In3GaP3Bi (Cm)

This crystal was built from In3GaP3Sb (Cm; itself made from InP by substitution) by replacing Sb by Bi.

The geometry is from r2SCAN (VASP, 450 eV cutoff) under symmetry constraints. Values from PBEsol (VASP) and the machine-learned potential PET-OMAD-S follow a separate relaxation.

Computing times, on virtual CPUs of a shared Intel Xeon server
Method | k-points | One run
r2SCAN (VASP) | 6×6×4 | 3.8 min on 4 CPUs
PBEsol (VASP) | 6×6×4 | 4.6 min on 1 CPU
revTPSS (VASP) | 6×6×4 | 11 min on 2 CPUs
HLE17 (VASP) | 6×6×4 | 8.6 min on 2 CPUs
sX-LDA (VASP) | 4×4×2 | 11 min on 16 CPUs
PET-OMAD-S | n/a | under 1 s on 1 CPU
One run is the wall time to compute the 8-atom cell from scratch, at fixed geometry with those k-points, plus any analysis of its bands, orbitals and charges, which differs between methods.

The formation energy's elemental references include orthorhombic P. Optical values are for the mean permittivity over polarisations, from direct transitions, broadened by 0.1 eV or more, and lack excitons, local fields and phonons. They have a k-mesh of their own (10×10×6), which can leave them a few per cent off. In tests on known crystals, the index and extinction at 193 nm were typically 0.1 off, and at times 0.6.

Property | r2SCAN | PBEsol | PET-OMAD-S
Formation energy (eV/atom) | −0.218 | −0.085 | −0.098
Volume per atom (Å³) | 26.97 | 26.60 | 26.48
Reflectance at 589 nm (%) | 37.7 | 40.5 | n/a
Refractive index at 589 nm | 3.88 | 4.05 | n/a
Extinction coefficient at 193 nm | 2.38 | 2.31 | n/a
Bulk modulus (GPa) | n/a | 57 | 55
Shear modulus (GPa) | n/a | 25 | 23
Debye temperature from elasticity (K) | n/a | 237 | 224
Highest TO phonon at Γ (cm⁻¹) | n/a | 333 | 336

It has no band gap in r2SCAN. The tight-binding model GFN1-xTB has no result, as it failed a test of convergence.

At 0 K, PBEsol finds no imaginary vibration at the zone centre.

The crystal is monoclinic (Cm). Its primitive cell in extended XYZ format, in Å:
8
Lattice="-2.1089 -7.0176 0.0084 2.1089 -7.0176 0.0084 0 1.2476 7.287" pbc="T T T"
P 0 -2.408 0.451
P 0 -12.777 2.099
P 0 -5.248 6.109
Ga 0 -0.055 0.008
In 0 -6.148 3.601
In 0 -10.264 1.622
In 0 -2.721 5.753
Bi 0 -8.956 4.105

Ga has 4 P at 2.39 to 2.49 Å.